Relaxed structures: Ru3Rh

In Ru3Rh, every Ru atom was replaced by Co or Cu. Each began in the structure of Ru3Rh, and the atoms and the lattice relaxed within its symmetry.

Ru3Rh (R-3m), relaxed in PBE (VASP):
{"group": "R-3m", "cell": {"a": 2.696, "c": 26.442}, "sites": [["Rh", "3a", 0, 0, 0], ["Ru", "3b", 0, 0, 0.5], ["Ru", "6c", 0, 0, 0.2489]]}

Cu3Rh (R-3m), held on the lattice of Ru3Rh, relaxed in PBE (VASP):
{"group": "R-3m", "cell": {"a": 2.696, "c": 26.442}, "sites": [["Cu", "3b", 0, 0, 0.5], ["Cu", "6c", 0, 0, 0.2486], ["Rh", "3a", 0, 0, 0]]}
